Relaxed structures: CdSnAs2

In CdSnAs2, one Cd atom in 8 was replaced by Mn or Te. All runs used one cell of 32 atoms, in which the atoms and the lattice relaxed.

Mn substituting for Cd in CdSnAs2 (I-42d), 1 in 8, spin-polarized, relaxed in r2SCAN:
{"group": "I-4", "cell": {"a": 8.671, "c": 23.95}, "sites": [["As", "8g", 0.0013, 0.7532, 0.6879], ["As", "8g", 0.0016, 0.2523, 0.9371], ["As", "8g", 0.002, 0.7506, 0.1864], ["As", "8g", 0.0044, 0.2453, 0.4405], ["Cd", "2a", 0, 0, 0], ["Cd", "2c", 0, 0.5, 0.25], ["Cd", "2d", 0, 0.5, 0.75], ["Cd", "8g", 0.2456, 0.7512, 0.3762], ["Mn", "2b", 0, 0, 0.5], ["Sn", "4e", 0, 0, 0.2487], ["Sn", "4f", 0, 0.5, 0.5004], ["Sn", "8g", 0.2483, 0.7512, 0.6246]]}

Mn substituting for Cd in CdSnAs2 (I-42d), 1 in 8, spin-polarized, relaxed in PBEsol:
{"group": "I-4", "cell": {"a": 8.611, "c": 23.862}, "sites": [["As", "8g", 0, 0.7481, 0.1859], ["As", "8g", 0.0002, 0.7495, 0.9369], ["As", "8g", 0.0007, 0.248, 0.6881], ["As", "8g", 0.0033, 0.2405, 0.4417], ["Cd", "2a", 0, 0, 0], ["Cd", "2c", 0, 0.5, 0.25], ["Cd", "2d", 0, 0.5, 0.75], ["Cd", "8g", 0.2439, 0.7522, 0.3766], ["Mn", "2b", 0, 0, 0.5], ["Sn", "4e", 0, 0, 0.2481], ["Sn", "4f", 0, 0.5, 0.5006], ["Sn", "8g", 0.2475, 0.752, 0.6245]]}

Te substituting for Cd in CdSnAs2 (I-42d), 1 in 8, relaxed in r2SCAN:
32
Lattice="6.2003 6.2107 -0.0323 -6.1139 6.1236 0.0814 -6.2678 0.0045 12.1186" pbc="T T T"
Cd 0.232 6.071 0.102
As -1.402 7.727 1.444
As -1.595 1.314 1.483
As 1.571 4.347 1.59
As -4.502 4.538 1.579
Sn -3.032 6.278 2.882
Sn 2.996 6.035 2.953
Cd 0.021 9.277 3.069
Te -0.839 2.804 3.519
As 1.558 7.645 4.482
As -4.731 7.695 4.482
As -1.489 10.818 4.591
As -2.353 5.464 5.23
Cd -2.998 2.936 5.947
Cd -3.103 9.271 6.042
Sn -6.121 6.101 6.126
Sn -0.037 6.299 6.08
As -4.613 4.535 7.592
As -1.487 7.852 7.627
As -4.639 10.798 7.591
As -7.607 7.646 7.668
Cd -3.092 6.216 8.989
Cd -9.277 6.148 9.13
Sn -6.116 9.252 9.134
Sn -6.221 3.182 9.163
As -1.513 4.696 10.522
As -4.607 1.663 10.567
As -4.59 7.71 10.638
As -7.733 4.66 10.71
Sn -3.06 3.208 12.036
Sn -9.261 3.071 12.127
Cd -12.155 6.111 12.089

Te substituting for Cd in CdSnAs2 (I-42d), 1 in 8, relaxed in PBEsol:
32
Lattice="6.1559 6.1316 -0.0216 -6.0748 6.0505 0.0878 -6.2215 0.0237 12.0845" pbc="T T T"
Cd 0.25 5.948 0.137
As -1.35 7.624 1.435
As -1.566 1.306 1.49
As 1.527 4.221 1.645
As -4.493 4.468 1.577
Sn -3.004 6.196 2.86
Sn 2.968 5.951 2.957
Cd 0.003 9.169 3.077
Te -0.875 2.853 3.524
As 1.543 7.572 4.475
As -4.685 7.658 4.45
As -1.472 10.685 4.607
As -2.42 5.455 5.275
Cd -2.936 2.892 5.89
Cd -3.083 9.154 6.027
Sn -6.05 6.063 6.105
Sn -0.039 6.219 6.073
As -4.537 4.473 7.542
As -1.491 7.766 7.617
As -4.589 10.658 7.584
As -7.57 7.563 7.657
Cd -3.084 6.147 8.957
Sn -6.176 3.177 9.138
Cd -9.224 6.082 9.099
Sn -6.087 9.152 9.142
As -4.564 1.649 10.529
As -1.503 4.701 10.512
As -4.567 7.582 10.621
As -7.681 4.652 10.688
Sn -3.031 3.187 12.012
Sn -9.199 3.038 12.085
Cd -12.063 6.076 12.078
